Relaxed structures: Co2GaGe

Biaxial strain was applied to Co2GaGe in the (001) plane. Positive strain is tensile. Indices refer to the conventional cell of the ordered crystal (Fm-3m). The atoms and the rest of the lattice relaxed, so that the only stress is the imposed one.

Co2GaGe (Fm-3m), spin-polarized, relaxed in rev-vdW-DF2 (VASP):
{"group": "Fm-3m", "cell": {"a": 5.771}, "sites": [["Co", "8c", 0.25, 0.25, 0.25], ["Ga", "4a", 0, 0, 0], ["Ge", "4b", 0, 0, 0.5]]}

Co2GaGe (Fm-3m), spin-polarized, relaxed in TM (VASP):
{"group": "Fm-3m", "cell": {"a": 5.72}, "sites": [["Co", "8c", 0.25, 0.25, 0.25], ["Ga", "4a", 0, 0, 0], ["Ge", "4b", 0, 0, 0.5]]}

Co2GaGe (Fm-3m), spin-polarized, relaxed in HSE06 (our DFT code):
{"group": "Fm-3m", "cell": {"a": 5.75}, "sites": [["Co", "8c", 0.25, 0.25, 0.25], ["Ga", "4a", 0, 0, 0], ["Ge", "4b", 0, 0, 0.5]]}

Co2GaGe (Fm-3m), spin-polarized, relaxed in HSEsol (our DFT code):
{"group": "Fm-3m", "cell": {"a": 5.681}, "sites": [["Co", "8c", 0.25, 0.25, 0.25], ["Ga", "4a", 0, 0, 0], ["Ge", "4b", 0, 0, 0.5]]}

Co2GaGe (Fm-3m), spin-polarized, relaxed in LDA (CP2K):
{"group": "Fm-3m", "cell": {"a": 5.664}, "sites": [["Co", "8c", 0.25, 0.25, 0.25], ["Ga", "4a", 0, 0, 0], ["Ge", "4b", 0, 0, 0.5]]}

Co2GaGe (Fm-3m), +1.5% biaxial strain in the (001) plane, spin-polarized, relaxed in r2SCAN (our DFT code):
{"group": "I4/mmm", "cell": {"a": 4.116, "c": 5.651}, "sites": [["Co", "4d", 0, 0.5, 0.25], ["Ga", "2a", 0, 0, 0], ["Ge", "2b", 0, 0, 0.5]]}

Co2GaGe (Fm-3m), +1.5% biaxial strain in the (001) plane, spin-polarized, relaxed in PBEsol (our DFT code):
{"group": "I4/mmm", "cell": {"a": 4.101, "c": 5.623}, "sites": [["Co", "4d", 0, 0.5, 0.25], ["Ga", "2a", 0, 0, 0], ["Ge", "2b", 0, 0, 0.5]]}

Co2GaGe (Fm-3m), +1.5% biaxial strain in the (001) plane, spin-polarized, relaxed in rev-vdW-DF2 (VASP):
{"group": "I4/mmm", "cell": {"a": 4.142, "c": 5.681}, "sites": [["Co", "4d", 0, 0.5, 0.25], ["Ga", "2a", 0, 0, 0], ["Ge", "2b", 0, 0, 0.5]]}

Co2GaGe (Fm-3m), +1.5% biaxial strain in the (001) plane, spin-polarized, relaxed in TM (VASP):
{"group": "I4/mmm", "cell": {"a": 4.107, "c": 5.627}, "sites": [["Co", "4d", 0, 0.5, 0.25], ["Ga", "2a", 0, 0, 0], ["Ge", "2b", 0, 0, 0.5]]}

Co2GaGe (Fm-3m), +1.5% biaxial strain in the (001) plane, spin-polarized, relaxed in HSE06 (our DFT code):
{"group": "I4/mmm", "cell": {"a": 4.127, "c": 5.675}, "sites": [["Co", "4d", 0, 0.5, 0.25], ["Ga", "2a", 0, 0, 0], ["Ge", "2b", 0, 0, 0.5]]}

Co2GaGe (Fm-3m), +1.5% biaxial strain in the (001) plane, spin-polarized, relaxed in HSEsol (our DFT code):
{"group": "I4/mmm", "cell": {"a": 4.077, "c": 5.607}, "sites": [["Co", "4d", 0, 0.5, 0.25], ["Ga", "2a", 0, 0, 0], ["Ge", "2b", 0, 0, 0.5]]}

Co2GaGe (Fm-3m), +3% biaxial strain in the (001) plane, spin-polarized, relaxed in r2SCAN (our DFT code):
{"group": "I4/mmm", "cell": {"a": 4.176, "c": 5.577}, "sites": [["Co", "4d", 0, 0.5, 0.25], ["Ga", "2a", 0, 0, 0], ["Ge", "2b", 0, 0, 0.5]]}

Co2GaGe (Fm-3m), +3% biaxial strain in the (001) plane, spin-polarized, relaxed in PBEsol (our DFT code):
{"group": "I4/mmm", "cell": {"a": 4.162, "c": 5.539}, "sites": [["Co", "4d", 0, 0.5, 0.25], ["Ga", "2a", 0, 0, 0], ["Ge", "2b", 0, 0, 0.5]]}

Co2GaGe (Fm-3m), +3% biaxial strain in the (001) plane, spin-polarized, relaxed in rev-vdW-DF2 (VASP):
{"group": "I4/mmm", "cell": {"a": 4.203, "c": 5.597}, "sites": [["Co", "4d", 0, 0.5, 0.25], ["Ga", "2a", 0, 0, 0], ["Ge", "2b", 0, 0, 0.5]]}

Co2GaGe (Fm-3m), +3% biaxial strain in the (001) plane, spin-polarized, relaxed in TM (VASP):
{"group": "I4/mmm", "cell": {"a": 4.168, "c": 5.536}, "sites": [["Co", "4d", 0, 0.5, 0.25], ["Ga", "2a", 0, 0, 0], ["Ge", "2b", 0, 0, 0.5]]}

Co2GaGe (Fm-3m), +3% biaxial strain in the (001) plane, spin-polarized, relaxed in HSE06 (our DFT code):
{"group": "I4/mmm", "cell": {"a": 4.188, "c": 5.604}, "sites": [["Co", "4d", 0, 0.5, 0.25], ["Ga", "2a", 0, 0, 0], ["Ge", "2b", 0, 0, 0.5]]}

Co2GaGe (Fm-3m), +3% biaxial strain in the (001) plane, spin-polarized, relaxed in HSEsol (our DFT code):
{"group": "I4/mmm", "cell": {"a": 4.137, "c": 5.543}, "sites": [["Co", "4d", 0, 0.5, 0.25], ["Ga", "2a", 0, 0, 0], ["Ge", "2b", 0, 0, 0.5]]}

Co2GaGe (Fm-3m), +4.5% biaxial strain in the (001) plane, spin-polarized, relaxed in r2SCAN (our DFT code):
{"group": "I4/mmm", "cell": {"a": 4.237, "c": 5.511}, "sites": [["Co", "4d", 0, 0.5, 0.25], ["Ga", "2a", 0, 0, 0], ["Ge", "2b", 0, 0, 0.5]]}

Co2GaGe (Fm-3m), +4.5% biaxial strain in the (001) plane, spin-polarized, relaxed in PBEsol (our DFT code):
{"group": "I4/mmm", "cell": {"a": 4.222, "c": 5.449}, "sites": [["Co", "4d", 0, 0.5, 0.25], ["Ga", "2a", 0, 0, 0], ["Ge", "2b", 0, 0, 0.5]]}

Co2GaGe (Fm-3m), +4.5% biaxial strain in the (001) plane, spin-polarized, relaxed in rev-vdW-DF2 (VASP):
{"group": "I4/mmm", "cell": {"a": 4.264, "c": 5.497}, "sites": [["Co", "4d", 0, 0.5, 0.25], ["Ga", "2a", 0, 0, 0], ["Ge", "2b", 0, 0, 0.5]]}

Co2GaGe (Fm-3m), +4.5% biaxial strain in the (001) plane, spin-polarized, relaxed in TM (VASP):
{"group": "I4/mmm", "cell": {"a": 4.228, "c": 5.473}, "sites": [["Co", "4d", 0, 0.5, 0.25], ["Ga", "2a", 0, 0, 0], ["Ge", "2b", 0, 0, 0.5]]}

Co2GaGe (Fm-3m), +4.5% biaxial strain in the (001) plane, spin-polarized, relaxed in HSE06 (our DFT code):
{"group": "I4/mmm", "cell": {"a": 4.249, "c": 5.549}, "sites": [["Co", "4d", 0, 0.5, 0.25], ["Ga", "2a", 0, 0, 0], ["Ge", "2b", 0, 0, 0.5]]}

Co2GaGe (Fm-3m), +4.5% biaxial strain in the (001) plane, spin-polarized, relaxed in HSEsol (our DFT code):
{"group": "I4/mmm", "cell": {"a": 4.198, "c": 5.476}, "sites": [["Co", "4d", 0, 0.5, 0.25], ["Ga", "2a", 0, 0, 0], ["Ge", "2b", 0, 0, 0.5]]}

Co2GaGe (Fm-3m), +4.5% biaxial strain in the (001) plane, spin-polarized, relaxed in LDA (CP2K):
{"group": "I4/mmm", "cell": {"a": 4.185, "c": 5.356}, "sites": [["Co", "4d", 0, 0.5, 0.25], ["Ga", "2a", 0, 0, 0], ["Ge", "2b", 0, 0, 0.5]]}

Co2GaGe (Fm-3m), +4.5% biaxial strain in the (001) plane, other dimensions held, spin-polarized, relaxed in r2SCAN (our DFT code):
{"group": "I4/mmm", "cell": {"a": 4.237, "c": 5.734}, "sites": [["Co", "4d", 0, 0.5, 0.25], ["Ga", "2a", 0, 0, 0], ["Ge", "2b", 0, 0, 0.5]]}

Co2GaGe (Fm-3m), +4.5% biaxial strain in the (001) plane, other dimensions held, spin-polarized, relaxed in PBEsol (our DFT code):
{"group": "I4/mmm", "cell": {"a": 4.222, "c": 5.714}, "sites": [["Co", "4d", 0, 0.5, 0.25], ["Ga", "2a", 0, 0, 0], ["Ge", "2b", 0, 0, 0.5]]}

Co2GaGe (Fm-3m), +4.5% biaxial strain in the (001) plane, other dimensions held, spin-polarized, relaxed in rev-vdW-DF2 (VASP):
{"group": "I4/mmm", "cell": {"a": 4.264, "c": 5.771}, "sites": [["Co", "4d", 0, 0.5, 0.25], ["Ga", "2a", 0, 0, 0], ["Ge", "2b", 0, 0, 0.5]]}

Co2GaGe (Fm-3m), +4.5% biaxial strain in the (001) plane, other dimensions held, spin-polarized, relaxed in TM (VASP):
{"group": "I4/mmm", "cell": {"a": 4.228, "c": 5.722}, "sites": [["Co", "4d", 0, 0.5, 0.25], ["Ga", "2a", 0, 0, 0], ["Ge", "2b", 0, 0, 0.5]]}

Co2GaGe (Fm-3m), +4.5% biaxial strain in the (001) plane, other dimensions held, spin-polarized, relaxed in HSE06 (our DFT code):
{"group": "I4/mmm", "cell": {"a": 4.249, "c": 5.75}, "sites": [["Co", "4d", 0, 0.5, 0.25], ["Ga", "2a", 0, 0, 0], ["Ge", "2b", 0, 0, 0.5]]}

Co2GaGe (Fm-3m), +4.5% biaxial strain in the (001) plane, other dimensions held, spin-polarized, relaxed in HSEsol (our DFT code):
{"group": "I4/mmm", "cell": {"a": 4.198, "c": 5.681}, "sites": [["Co", "4d", 0, 0.5, 0.25], ["Ga", "2a", 0, 0, 0], ["Ge", "2b", 0, 0, 0.5]]}
